Orthorhombic Co2PtNi from first principles

Co2PtNi was built from Co2PdNi (Cmmm; itself made from Co by substitution) by replacing Pd by Pt.

We optimised the atoms and lattice with plane-wave PBEsol in VASP, keeping the symmetry. We then ran revTPSS (VASP) on the result. For comparison we relaxed it with the machine-learned potential MACE-MPA-0.

Computing times, on virtual CPUs of a shared server
Method | k-points | One run
PBEsol (VASP) | 8×8×13 | 3.2 min on 1 CPU
revTPSS (VASP) | 8×8×13 | 4.5 min on 6 CPUs
MACE-MPA-0 | n/a | under 1 s on 1 CPU
One run is the wall time to compute the 4-atom cell from scratch, at fixed geometry with those k-points, plus any analysis of its bands, orbitals and charges, which differs between methods.

The density of states is a broadened average over interpolated bands, and can be 20% or more from the value at the Fermi level itself. The Fermi velocity is from interpolated bands, which at times puts it 10 to 20% too low. Bulk Co2PtNi was computed with parallel spins. At its relaxed geometry under PBEsol, the lower of two antiparallel starts ends about 85 meV per magnetic atom higher, and no other order was tried.

data_Co2PtNi
_symmetry_space_group_name_H-M 'Cmmm'
_symmetry_Int_Tables_number 65
_cell_length_a 5.048
_cell_length_b 7.231
_cell_length_c 2.581
_cell_angle_alpha 90
_cell_angle_beta 90
_cell_angle_gamma 90
loop_
_atom_site_label
_atom_site_fract_x
_atom_site_fract_y
_atom_site_fract_z
Co1 0.25 0.25 0.5
Ni1 0 0.5 0
Pt1 0 0 0

At 0 K, MACE-MPA-0 finds no imaginary vibration in a supercell of 64 atoms.

Property | Method and value
Formation energy (eV/atom) | PBEsol gives −0.018, MACE-MPA-0 gives −0.030
Spin moment per atom (μB) | PBEsol gives 1.11, revTPSS gives 1.15
Volume per atom (Å³) | PBEsol gives 11.77, MACE-MPA-0 gives 12.39
Bulk modulus (GPa) | MACE-MPA-0 gives 221
Density of states at E_F (states/eV per atom) | PBEsol gives 1.11, revTPSS gives 0.92
Mean Fermi velocity (10⁵ m/s) | PBEsol gives 3.2, revTPSS gives 3.6

It has no band gap in PBEsol, and the states at the Fermi level are mainly Co d.